Relaxed structures: ScMnGe

In ScMnGe, one Mn atom in 8 was replaced by Cr, Fe or Re. All runs used one cell of 24 atoms, in which the atoms and the lattice relaxed.

Cr substituting for Mn in ScMnGe (P4/nmm), 1 in 8, spin-polarized, relaxed in PBEsol (doubtful):
{"group": "I-4m2", "cell": {"a": 7.538, "c": 13.543}, "sites": [["Cr", "2a", 0, 0, 0], ["Ge", "8i", 0, 0.2476, 0.1238], ["Ge", "8i", 0, 0.2516, 0.6154], ["Mn", "2b", 0, 0, 0.5], ["Mn", "4f", 0, 0.5, 0.0034], ["Mn", "8g", 0.2427, 0.2427, 0], ["Sc", "8i", 0, 0.2493, 0.3355], ["Sc", "8i", 0, 0.2532, 0.8295]]}

Cr substituting for Mn in ScMnGe (P4/nmm), 1 in 8, spin-polarized, relaxed in r2SCAN (doubtful):
{"group": "I-4m2", "cell": {"a": 7.826, "c": 14.024}, "sites": [["Cr", "2a", 0, 0, 0], ["Ge", "8i", 0, 0.2497, 0.6291], ["Ge", "8i", 0, 0.2504, 0.128], ["Mn", "2b", 0, 0, 0.5], ["Mn", "4f", 0, 0.5, 0.5001], ["Mn", "8g", 0.2492, 0.2492, 0.5], ["Sc", "8i", 0, 0.2493, 0.3294], ["Sc", "8i", 0, 0.2499, 0.8304]]}

Fe substituting for Mn in ScMnGe (P4/nmm), 1 in 8, spin-polarized, relaxed in PBEsol:
{"group": "I-4m2", "cell": {"a": 7.553, "c": 13.44}, "sites": [["Fe", "2a", 0, 0, 0], ["Ge", "8i", 0, 0.2487, 0.1194], ["Ge", "8i", 0, 0.2511, 0.6177], ["Mn", "2b", 0, 0, 0.5], ["Mn", "4f", 0, 0.5, 0.0014], ["Mn", "8g", 0.2474, 0.2474, 0], ["Sc", "8i", 0, 0.2495, 0.3345], ["Sc", "8i", 0, 0.2498, 0.8334]]}

Fe substituting for Mn in ScMnGe (P4/nmm), 1 in 8, spin-polarized, relaxed in r2SCAN (doubtful):
{"group": "I-4m2", "cell": {"a": 7.795, "c": 13.956}, "sites": [["Fe", "2a", 0, 0, 0], ["Ge", "8i", 0, 0.2486, 0.1285], ["Ge", "8i", 0, 0.2501, 0.6277], ["Mn", "2b", 0, 0, 0.5], ["Mn", "4f", 0, 0.5, 0.0011], ["Mn", "8g", 0.2452, 0.2452, 0], ["Sc", "8i", 0, 0.2498, 0.8309], ["Sc", "8i", 0, 0.2503, 0.3302]]}

Re substituting for Mn in ScMnGe (P4/nmm), 1 in 8, spin-polarized, relaxed in PBEsol:
{"group": "I-4m2", "cell": {"a": 7.555, "c": 13.582}, "sites": [["Ge", "8i", 0, 0.2519, 0.1256], ["Ge", "8i", 0, 0.2525, 0.6152], ["Mn", "2b", 0, 0, 0.5], ["Mn", "4f", 0, 0.5, 0.0038], ["Mn", "8g", 0.2446, 0.2446, 0], ["Re", "2a", 0, 0, 0], ["Sc", "8i", 0, 0.2464, 0.3354], ["Sc", "8i", 0, 0.253, 0.829]]}

Re substituting for Mn in ScMnGe (P4/nmm), 1 in 8, spin-polarized, relaxed in r2SCAN (doubtful):
{"group": "I-4m2", "cell": {"a": 7.78, "c": 13.889}, "sites": [["Ge", "8i", 0, 0.247, 0.1259], ["Ge", "8i", 0, 0.2501, 0.626], ["Mn", "2b", 0, 0, 0.5], ["Mn", "4f", 0, 0.5, 0.0016], ["Mn", "8g", 0.2476, 0.2476, 0], ["Re", "2a", 0, 0, 0], ["Sc", "8i", 0, 0.2491, 0.3317], ["Sc", "8i", 0, 0.2516, 0.8291]]}
